Nb2ZrGeO8 (Pmm2)

Nb2ZrGeO8 was derived from Hf2ZrTiO8 (Pmm2; itself made from HfO2 by substitution) by replacing Hf by Nb, then replacing Ti by Ge.

Method
We optimised the atoms and lattice with plane-wave PBEsol in VASP, keeping the symmetry. For comparison we relaxed it with the machine-learned potential PET-OMat-S.

Computing times, on virtual CPUs of a shared server
Method | k-points | One run
PBEsol (VASP) | 9×9×3 | 1.7 min on 4 CPUs
PET-OMat-S | n/a | under 1 s on 1 CPU
One run is the wall time to compute the 12-atom cell from scratch, at fixed geometry with those k-points, plus any analysis of its bands, orbitals and charges, which differs between methods.

A machine-learned potential finds that this structure, once disturbed, distorts and gains at least 123 meV per atom. The density of states is a broadened average over interpolated bands, and can be 20% or more from the value at the Fermi level itself.

Structure
The crystal is orthorhombic (Pmm2). Its primitive cell in JSON:
{"lattice_angstrom": [[3.4836, 0.0, 0.0], [0.0, 3.5308, 0.0], [0.0, 0.0, 10.3817]], "species": ["O", "O", "O", "O", "O", "O", "O", "O", "Ge", "Zr", "Nb", "Nb"], "fractional": [[0.0, 0.5, 0.3492], [0.5, 0.0, 0.4074], [0.5, 0.0, 0.1658], [0.0, 0.5, 0.1007], [0.0, 0.5, 0.8447], [0.5, 0.0, 0.9062], [0.5, 0.0, 0.6453], [0.0, 0.5, 0.588], [0.0, 0.0, 0.997], [0.5, 0.5, 0.7541], [0.5, 0.5, 0.2412], [0.0, 0.0, 0.5004]]}

Stability
At 0 K, PET-OMat-S finds it unstable, with imaginary vibration at the zone centre (down to 121i cm⁻¹).

Properties
Property | PBEsol | PET-OMat-S
Formation energy (eV/atom) | −2.505 | n/a
Volume per atom (Å³) | 10.64 | 11.24
Density of states within 0.4 eV of E_F (states/eV per atom) | 0.41 | n/a

It has no band gap in PBEsol, and the states at the Fermi level are mainly Nb d.